Relaxed structures: VOCl

One point defect at a time was put into a sheet of VOCl: O vacancy; V vacancy; V-on-Cl antisite. The perfect cell has 24 atoms. Its lattice was held, and the atoms relaxed.

A neutral O vacancy in a sheet of VOCl, 24-atom cell, spin-polarized, relaxed in PBEsol:
23
Lattice="0 -7.6623 0 6.5472 3.8311 0 0 0 18.1495" pbc="T T F"
Cl 1.619 -5.804 6.604
Cl 4.929 -1.973 6.604
Cl 1.619 -1.858 6.604
Cl 4.929 1.973 6.604
V 0 -5.804 8.292
V 0 -1.858 8.292
V 3.274 -1.916 8.256
V 3.274 1.916 8.256
O 3.26 -3.831 8.627
O 3.288 0 8.627
O 0 -3.831 8.678
O 1.618 -5.765 9.515
O 1.618 -1.898 9.515
O 4.93 -1.934 9.515
O 4.93 1.934 9.515
V 4.953 -3.831 9.844
V 1.594 0 9.844
V 1.622 -3.831 9.879
V 4.925 0 9.879
Cl 3.298 -3.831 11.536
Cl 0 0 11.503
Cl 3.25 0 11.536
Cl 0 -3.831 11.572

A neutral V vacancy in a sheet of VOCl, 24-atom cell, spin-polarized, relaxed in PBEsol:
23
Lattice="0 -7.6623 0 6.5472 3.8311 0 0 0 18.1495" pbc="T T F"
Cl 1.761 -5.747 6.55
Cl 1.604 -1.916 6.629
Cl 4.786 -1.916 6.55
Cl 4.944 1.916 6.629
V 3.15 -5.747 8.222
V 3.397 -1.916 8.222
V 0 -1.916 8.292
O 3.274 -3.831 8.631
O 3.274 0 8.631
O 0 -3.709 8.811
O 0 -0.122 8.811
O 1.712 -1.916 9.442
O 4.835 1.916 9.442
O 1.817 -5.747 9.651
O 4.73 -1.916 9.651
V 1.626 -3.9 9.824
V 4.921 -3.763 9.824
V 4.921 -0.068 9.824
V 1.626 0.068 9.824
Cl 0 -3.82 11.543
Cl 3.274 -3.831 11.545
Cl 0 -0.011 11.543
Cl 3.274 0 11.545
